Relaxed structures: Al

In pure Al, every Al atom was replaced by Ga or Sn. Each began in the structure of Al, and the atoms and the lattice relaxed within its symmetry.

Al (R-3m), relaxed in r2SCAN (our DFT code):
{"group": "R-3m", "cell": {"a": 2.836, "c": 20.686}, "sites": [["Al", "3a", 0, 0, 0], ["Al", "6c", 0, 0, 0.2225]]}

Al (R-3m), relaxed in PBEsol (our DFT code):
{"group": "R-3m", "cell": {"a": 2.837, "c": 21.027}, "sites": [["Al", "3a", 0, 0, 0], ["Al", "6c", 0, 0, 0.2226]]}

Al (R-3m), relaxed in BEEF-vdW (VASP):
{"group": "R-3m", "cell": {"a": 2.854, "c": 20.893}, "sites": [["Al", "3a", 0, 0, 0], ["Al", "6c", 0, 0, 0.2226]]}

Al (R-3m), relaxed in HSE06 (our DFT code):
{"group": "R-3m", "cell": {"a": 2.833, "c": 21.273}, "sites": [["Al", "3a", 0, 0, 0], ["Al", "6c", 0, 0, 0.2226]]}

Al (R-3m), relaxed in HSE12s (our DFT code):
{"group": "R-3m", "cell": {"a": 2.83, "c": 21.246}, "sites": [["Al", "3a", 0, 0, 0], ["Al", "6c", 0, 0, 0.2226]]}

Ga (R-3m), unstable to distortion according to a learned potential, relaxed in r2SCAN (our DFT code):
{"group": "R-3m", "cell": {"a": 2.939, "c": 21.457}, "sites": [["Ga", "3a", 0, 0, 0], ["Ga", "6c", 0, 0, 0.2224]]}

Ga (R-3m), unstable to distortion according to a learned potential, relaxed in PBEsol (our DFT code):
{"group": "R-3m", "cell": {"a": 2.933, "c": 21.402}, "sites": [["Ga", "3a", 0, 0, 0], ["Ga", "6c", 0, 0, 0.2222]]}

Ga (R-3m), unstable to distortion according to a learned potential, relaxed in BEEF-vdW (VASP):
{"group": "R-3m", "cell": {"a": 3.033, "c": 22.122}, "sites": [["Ga", "3a", 0, 0, 0], ["Ga", "6c", 0, 0, 0.2215]]}

Ga (R-3m), unstable to distortion according to a learned potential, relaxed in HSE06 (our DFT code):
{"group": "R-3m", "cell": {"a": 2.983, "c": 21.57}, "sites": [["Ga", "3a", 0, 0, 0], ["Ga", "6c", 0, 0, 0.2221]]}

Ga (R-3m), unstable to distortion according to a learned potential, relaxed in HSE12s (our DFT code):
{"group": "R-3m", "cell": {"a": 2.98, "c": 21.575}, "sites": [["Ga", "3a", 0, 0, 0], ["Ga", "6c", 0, 0, 0.2222]]}

Sn (R-3m), relaxed in r2SCAN (our DFT code):
{"group": "R-3m", "cell": {"a": 3.416, "c": 24.201}, "sites": [["Sn", "3a", 0, 0, 0], ["Sn", "6c", 0, 0, 0.2232]]}

Sn (R-3m), relaxed in PBEsol (our DFT code):
{"group": "R-3m", "cell": {"a": 3.375, "c": 24.074}, "sites": [["Sn", "3a", 0, 0, 0], ["Sn", "6c", 0, 0, 0.2226]]}

Sn (R-3m), relaxed in BEEF-vdW (VASP):
{"group": "R-3m", "cell": {"a": 3.463, "c": 24.951}, "sites": [["Sn", "3a", 0, 0, 0], ["Sn", "6c", 0, 0, 0.2232]]}

Sn (R-3m), relaxed in HSE06 (our DFT code):
{"group": "R-3m", "cell": {"a": 3.406, "c": 24.194}, "sites": [["Sn", "3a", 0, 0, 0], ["Sn", "6c", 0, 0, 0.2226]]}

Sn (R-3m), relaxed in HSE12s (our DFT code):
{"group": "R-3m", "cell": {"a": 3.404, "c": 24.198}, "sites": [["Sn", "3a", 0, 0, 0], ["Sn", "6c", 0, 0, 0.2225]]}
